Relaxed structures: IrNi3Ge2Si2

In IrNi3Ge2Si2, every Ir atom was replaced by Co, Ru or Pd. Each began in the structure of IrNi3Ge2Si2, and the atoms and the lattice relaxed within its symmetry.

IrNi3Ge2Si2 (Pm), relaxed in PBEsol (VASP):
{"group": "Pm", "cell": {"a": 5.333, "b": 3.37, "c": 5.839, "beta": 90.14}, "sites": [["Ge", "1a", 0.6825, 0, 0.092], ["Ge", "1b", 0.8074, 0.5, 0.5656], ["Ir", "1a", 0.0164, 0, 0.8127], ["Ni", "1a", 0.501, 0, 0.6891], ["Ni", "1b", 0.0083, 0.5, 0.1954], ["Ni", "1b", 0.4771, 0.5, 0.3068], ["Si", "1a", 0.1867, 0, 0.4171], ["Si", "1b", 0.3207, 0.5, 0.9213]]}

IrNi3Ge2Si2 (Pm), relaxed in MS2 (GPAW):
{"group": "Pm", "cell": {"a": 5.303, "b": 3.393, "c": 5.813, "beta": 90.14}, "sites": [["Ge", "1a", 0.681, 0, 0.0938], ["Ge", "1b", 0.8094, 0.5, 0.5676], ["Ir", "1a", 0.0151, 0, 0.8131], ["Ni", "1a", 0.5019, 0, 0.6892], ["Ni", "1b", 0.0068, 0.5, 0.1938], ["Ni", "1b", 0.4786, 0.5, 0.3078], ["Si", "1a", 0.1856, 0, 0.4153], ["Si", "1b", 0.3217, 0.5, 0.9195]]}

IrNi3Ge2Si2 (Pm), relaxed in PBE (SIESTA):
{"group": "Pm", "cell": {"a": 5.466, "b": 3.374, "c": 5.942, "beta": 90.14}, "sites": [["Ge", "1a", 0.6831, 0, 0.0899], ["Ge", "1b", 0.807, 0.5, 0.5636], ["Ir", "1a", 0.0185, 0, 0.8142], ["Ni", "1a", 0.4988, 0, 0.6868], ["Ni", "1b", 0.012, 0.5, 0.1956], ["Ni", "1b", 0.4749, 0.5, 0.3078], ["Si", "1a", 0.185, 0, 0.42], ["Si", "1b", 0.3207, 0.5, 0.9222]]}

CoNi3Ge2Si2 (Pm), relaxed in PBEsol (VASP):
{"group": "Pm", "cell": {"a": 5.283, "b": 3.264, "c": 5.729, "beta": 90.14}, "sites": [["Co", "1a", 0.017, 0, 0.8113], ["Ge", "1a", 0.6894, 0, 0.0775], ["Ge", "1b", 0.8174, 0.5, 0.5808], ["Ni", "1a", 0.4982, 0, 0.6891], ["Ni", "1b", 0.0057, 0.5, 0.1909], ["Ni", "1b", 0.4826, 0.5, 0.3105], ["Si", "1a", 0.1827, 0, 0.4252], ["Si", "1b", 0.307, 0.5, 0.9148]]}

CoNi3Ge2Si2 (Pm), relaxed in MS2 (GPAW):
{"group": "Pm", "cell": {"a": 5.197, "b": 3.346, "c": 5.68, "beta": 90.12}, "sites": [["Co", "1a", 0.0157, 0, 0.8113], ["Ge", "1a", 0.6871, 0, 0.0829], ["Ge", "1b", 0.8203, 0.5, 0.5849], ["Ni", "1a", 0.5004, 0, 0.6897], ["Ni", "1b", 0.0031, 0.5, 0.1885], ["Ni", "1b", 0.4835, 0.5, 0.3114], ["Si", "1a", 0.1805, 0, 0.4202], ["Si", "1b", 0.3094, 0.5, 0.911]]}

CoNi3Ge2Si2 (Pm), relaxed in PBE (SIESTA):
{"group": "Pm", "cell": {"a": 5.411, "b": 3.274, "c": 5.836, "beta": 90.11}, "sites": [["Co", "1a", 0.0188, 0, 0.8121], ["Ge", "1a", 0.6891, 0, 0.0755], ["Ge", "1b", 0.8174, 0.5, 0.5784], ["Ni", "1a", 0.4955, 0, 0.6881], ["Ni", "1b", 0.0087, 0.5, 0.1909], ["Ni", "1b", 0.4803, 0.5, 0.3108], ["Si", "1a", 0.1814, 0, 0.4272], ["Si", "1b", 0.3087, 0.5, 0.9169]]}

RuNi3Ge2Si2 (Pm), relaxed in PBEsol (VASP):
{"group": "Pm", "cell": {"a": 5.522, "b": 3.094, "c": 6.016, "beta": 90.04}, "sites": [["Ge", "1a", 0.6893, 0, 0.0775], ["Ge", "1b", 0.805, 0.5, 0.5527], ["Ni", "1a", 0.4966, 0, 0.6884], ["Ni", "1b", 0.0136, 0.5, 0.1974], ["Ni", "1b", 0.4773, 0.5, 0.307], ["Ru", "1a", 0.0136, 0, 0.8114], ["Si", "1a", 0.1855, 0, 0.4322], ["Si", "1b", 0.3191, 0.5, 0.9334]]}

RuNi3Ge2Si2 (Pm), relaxed in MS2 (GPAW):
{"group": "Pm", "cell": {"a": 5.513, "b": 3.102, "c": 6.011, "beta": 90.02}, "sites": [["Ge", "1a", 0.6887, 0, 0.0793], ["Ge", "1b", 0.8052, 0.5, 0.5525], ["Ni", "1a", 0.4968, 0, 0.6891], ["Ni", "1b", 0.0128, 0.5, 0.1965], ["Ni", "1b", 0.4785, 0.5, 0.3074], ["Ru", "1a", 0.0117, 0, 0.811], ["Si", "1a", 0.1853, 0, 0.4306], ["Si", "1b", 0.3209, 0.5, 0.9336]]}

RuNi3Ge2Si2 (Pm), relaxed in PBE (SIESTA):
{"group": "Pm", "cell": {"a": 5.619, "b": 3.137, "c": 6.102, "beta": 90.03}, "sites": [["Ge", "1a", 0.6886, 0, 0.0768], ["Ge", "1b", 0.8055, 0.5, 0.5527], ["Ni", "1a", 0.4951, 0, 0.6873], ["Ni", "1b", 0.0163, 0.5, 0.1981], ["Ni", "1b", 0.4758, 0.5, 0.307], ["Ru", "1a", 0.0148, 0, 0.8122], ["Si", "1a", 0.1845, 0, 0.433], ["Si", "1b", 0.3193, 0.5, 0.9329]]}

PdNi3Ge2Si2 (Pm), relaxed in PBEsol (VASP):
{"group": "Pm", "cell": {"a": 5.384, "b": 3.387, "c": 5.781, "beta": 90.09}, "sites": [["Ge", "1a", 0.6795, 0, 0.9054], ["Ge", "1b", 0.8025, 0.5, 0.4326], ["Ni", "1a", 0.4966, 0, 0.3142], ["Ni", "1b", 0.0088, 0.5, 0.8063], ["Ni", "1b", 0.4743, 0.5, 0.6886], ["Pd", "1a", 0.0172, 0, 0.1854], ["Si", "1a", 0.1896, 0, 0.5914], ["Si", "1b", 0.3316, 0.5, 0.0762]]}

PdNi3Ge2Si2 (Pm), relaxed in MS2 (GPAW):
{"group": "Pm", "cell": {"a": 5.386, "b": 3.391, "c": 5.768, "beta": 90.11}, "sites": [["Ge", "1a", 0.6793, 0, 0.9036], ["Ge", "1b", 0.8033, 0.5, 0.4325], ["Ni", "1a", 0.4969, 0, 0.3151], ["Ni", "1b", 0.0081, 0.5, 0.8068], ["Ni", "1b", 0.4757, 0.5, 0.6879], ["Pd", "1a", 0.015, 0, 0.185], ["Si", "1a", 0.1892, 0, 0.5922], ["Si", "1b", 0.3326, 0.5, 0.0769]]}

PdNi3Ge2Si2 (Pm), relaxed in PBE (SIESTA):
{"group": "Pm", "cell": {"a": 5.637, "b": 3.3, "c": 5.934, "beta": 90.05}, "sites": [["Ge", "1a", 0.6839, 0, 0.9114], ["Ge", "1b", 0.7991, 0.5, 0.4411], ["Ni", "1a", 0.4909, 0, 0.3149], ["Ni", "1b", 0.0165, 0.5, 0.8056], ["Ni", "1b", 0.4692, 0.5, 0.6873], ["Pd", "1a", 0.0197, 0, 0.1861], ["Si", "1a", 0.1877, 0, 0.5837], ["Si", "1b", 0.333, 0.5, 0.0699]]}
